Crystal record: ZrWO4 (Pc)

This crystal was modelled from ZrO2 (P21/c) by replacing 50% of the Zr by W in an ordered pattern.

Structure relaxed by PBEsol in the program VASP. Relaxed separately: the machine-learned potential SevenNet-0.

Computing times, on virtual CPUs of a shared server
Method | k-points | One run
PBEsol (VASP) | 6×6×6 | 4.4 min on 2 CPUs
r2SCAN (VASP) | 6×6×6 | 3.6 min on 6 CPUs
SevenNet-0 | n/a | under 1 s on 1 CPU
One run is the wall time to compute the 12-atom cell from scratch, at fixed geometry with those k-points, plus any analysis of its bands, orbitals and charges, which differs between methods.

The density of states is a broadened average over interpolated bands, and can be 20% or more from the value at the Fermi level itself.

The crystal is monoclinic (Pc). Its primitive cell in extended XYZ format, in Å:
12
Lattice="0 5.0337 0.145 5.0167 0 0 0 -1.0109 -5.229" pbc="T T T"
O 0.931 -0.482 -4.521
O 1.578 0.023 -1.906
O 1.252 2.778 0.008
O 3.756 1.633 -2.455
O 1.256 2.273 -2.607
O 3.769 1.128 -5.069
O 3.388 4.13 -3.243
O 4.137 4.636 -0.629
Zr 4.742 2.789 -4.02
Zr 2.783 3.295 -1.405
W 2.28 0.714 -3.635
W 0.228 1.219 -1.021

At 0 K, SevenNet-0 finds no imaginary vibration at the zone centre.

Method | Formation energy (eV/atom) | Volume per atom (Å³) | Bulk modulus (GPa) | Density of states within 0.4 eV of E_F (states/eV per atom)
PBEsol | −2.601 | 10.94 | n/a | 0.35
SevenNet-0 | n/a | 12.02 | 140 | n/a

It has no band gap in PBEsol, and the states at the Fermi level are mainly W d.